Relaxed structures: Rh3BSn

Films of Rh3BSn with (100) faces were cut to different thicknesses. Each has the bulk's composition, and bare surfaces. Indices refer to the conventional cell of the ordered crystal (I4/mcm). The in-plane lattice was held at the bulk's, and all atoms relaxed.

The (100) surface of Rh3BSn (I4/mcm), 5.7 Å film, relaxed in r2SCAN:
20
Lattice="8.4737 0 0 0 5.7313 0 0 0 18.0856" pbc="T T F"
Rh 0 1.185 6.692
Rh 4.237 4.546 6.692
Sn 2.118 0 7.512
Sn 6.355 0 7.512
B 4.237 2.822 7.535
B 0 2.909 7.535
Rh 2.118 2.866 7.904
Rh 6.355 2.866 7.904
Rh 4.237 1.124 8.662
Rh 0 4.608 8.662
Rh 0 1.742 9.424
Rh 4.237 3.989 9.424
Rh 2.118 0 10.181
Rh 6.355 0 10.181
B 0 0.044 10.551
Sn 2.118 2.866 10.573
Sn 6.355 2.866 10.573
B 4.237 5.688 10.551
Rh 4.237 1.681 11.394
Rh 0 4.051 11.394

The (100) surface of Rh3BSn (I4/mcm), 5.7 Å film, relaxed in PBEsol:
20
Lattice="8.4248 0 0 0 5.7073 0 0 0 18.0856" pbc="T T F"
Rh 0 1.183 6.702
Rh 4.212 4.524 6.702
Sn 2.106 0 7.526
Sn 6.319 0 7.526
B 4.212 2.782 7.516
B 0 2.925 7.516
Rh 2.106 2.854 7.895
Rh 6.319 2.854 7.895
Rh 4.212 1.12 8.691
Rh 0 4.588 8.691
Rh 0 1.734 9.395
Rh 4.212 3.973 9.395
Rh 2.106 0 10.19
Rh 6.319 0 10.19
B 0 0.071 10.569
Sn 2.106 2.854 10.559
Sn 6.319 2.854 10.559
B 4.212 5.636 10.569
Rh 4.212 1.671 11.383
Rh 0 4.037 11.383

The (100) surface of Rh3BSn (I4/mcm), 8.6 Å film, relaxed in r2SCAN:
30
Lattice="8.4737 0 0 0 5.7313 0 0 0 20.9398" pbc="T T F"
Rh 0 1.151 6.658
Rh 4.237 4.58 6.658
B 4.237 2.848 7.488
B 0 2.884 7.488
Sn 2.118 0 7.575
Sn 6.355 0 7.575
Rh 2.118 2.866 7.845
Rh 6.355 2.866 7.845
Rh 4.237 1.133 8.687
Rh 0 4.599 8.687
Rh 0 1.715 9.351
Rh 4.237 4.017 9.351
B 0 0 10.47
Rh 2.118 0 10.47
B 4.237 0 10.47
Rh 6.355 0 10.47
Sn 2.118 2.866 10.47
Sn 6.355 2.866 10.47
Rh 4.237 1.715 11.589
Rh 0 4.017 11.589
Rh 0 1.133 12.253
Rh 4.237 4.599 12.253
Rh 2.118 2.866 13.095
Rh 6.355 2.866 13.095
Sn 2.118 0 13.365
Sn 6.355 0 13.365
B 0 2.848 13.452
B 4.237 2.884 13.452
Rh 4.237 1.151 14.282
Rh 0 4.58 14.282

The (100) surface of Rh3BSn (I4/mcm), 8.6 Å film, relaxed in PBEsol:
30
Lattice="8.4248 0 0 0 5.7073 0 0 0 20.9398" pbc="T T F"
Rh 0 1.139 6.672
Rh 4.212 4.568 6.672
B 4.212 2.825 7.481
B 0 2.882 7.481
Sn 2.106 0 7.601
Sn 6.319 0 7.601
Rh 2.106 2.854 7.847
Rh 6.319 2.854 7.847
Rh 4.212 1.14 8.713
Rh 0 4.568 8.713
Rh 0 1.701 9.338
Rh 4.212 4.006 9.338
B 0 0 10.47
Rh 2.106 0 10.47
B 4.212 0 10.47
Rh 6.319 0 10.47
Sn 2.106 2.854 10.47
Sn 6.319 2.854 10.47
Rh 4.212 1.701 11.602
Rh 0 4.006 11.602
Rh 0 1.14 12.227
Rh 4.212 4.568 12.227
Rh 2.106 2.854 13.092
Rh 6.319 2.854 13.092
Sn 2.106 0 13.339
Sn 6.319 0 13.339
B 0 2.825 13.459
B 4.212 2.882 13.459
Rh 4.212 1.139 14.268
Rh 0 4.568 14.268

The (100) surface of Rh3BSn (I4/mcm), 11.4 Å film, relaxed in r2SCAN:
40
Lattice="8.4737 0 0 0 5.7313 0 0 0 23.794" pbc="T T F"
Rh 0 1.16 6.655
Rh 4.237 4.572 6.655
B 0 2.88 7.497
B 4.237 2.851 7.497
Sn 2.118 0 7.551
Sn 6.355 0 7.551
Rh 2.118 2.866 7.862
Rh 6.355 2.866 7.862
Rh 4.237 1.126 8.672
Rh 0 4.606 8.672
Rh 0 1.718 9.354
Rh 4.237 4.014 9.354
Rh 2.118 0 10.402
Rh 6.355 0 10.402
B 4.237 0.011 10.452
Sn 2.118 2.866 10.506
Sn 6.355 2.866 10.506
B 0 5.72 10.452
Rh 4.237 1.75 11.578
Rh 0 3.981 11.578
Rh 0 1.116 12.217
Rh 4.237 4.616 12.217
Sn 2.118 0 13.288
Sn 6.355 0 13.288
B 0 2.854 13.342
B 4.237 2.877 13.342
Rh 2.118 2.866 13.392
Rh 6.355 2.866 13.392
Rh 4.237 1.148 14.44
Rh 0 4.583 14.44
Rh 0 1.74 15.122
Rh 4.237 3.991 15.122
Rh 2.118 0 15.932
Rh 6.355 0 15.932
Sn 2.118 2.866 16.243
Sn 6.355 2.866 16.243
B 0 0.015 16.297
B 4.237 5.717 16.297
Rh 4.237 1.706 17.139
Rh 0 4.025 17.139

The (100) surface of Rh3BSn (I4/mcm), 11.4 Å film, relaxed in PBEsol:
40
Lattice="8.4248 0 0 0 5.7073 0 0 0 23.794" pbc="T T F"
Rh 0 1.146 6.673
Rh 4.212 4.561 6.673
B 4.212 2.827 7.493
B 0 2.88 7.493
Sn 2.106 0 7.583
Sn 6.319 0 7.583
Rh 2.106 2.854 7.869
Rh 6.319 2.854 7.869
Rh 4.212 1.132 8.707
Rh 0 4.575 8.707
Rh 0 1.709 9.345
Rh 4.212 3.999 9.345
Rh 2.106 0 10.419
Rh 6.319 0 10.419
B 0 0.001 10.458
Sn 2.106 2.854 10.513
Sn 6.319 2.854 10.513
B 4.212 5.706 10.458
Rh 4.212 1.723 11.593
Rh 0 3.985 11.593
Rh 0 1.131 12.201
Rh 4.212 4.576 12.201
Sn 2.106 0 13.281
Sn 6.319 0 13.281
B 0 2.855 13.336
B 4.212 2.853 13.336
Rh 2.106 2.854 13.375
Rh 6.319 2.854 13.375
Rh 4.212 1.145 14.449
Rh 0 4.562 14.449
Rh 0 1.721 15.087
Rh 4.212 3.986 15.087
Rh 2.106 0 15.925
Rh 6.319 0 15.925
Sn 2.106 2.854 16.211
Sn 6.319 2.854 16.211
B 0 0.026 16.301
B 4.212 5.681 16.301
Rh 4.212 1.707 17.121
Rh 0 4 17.121
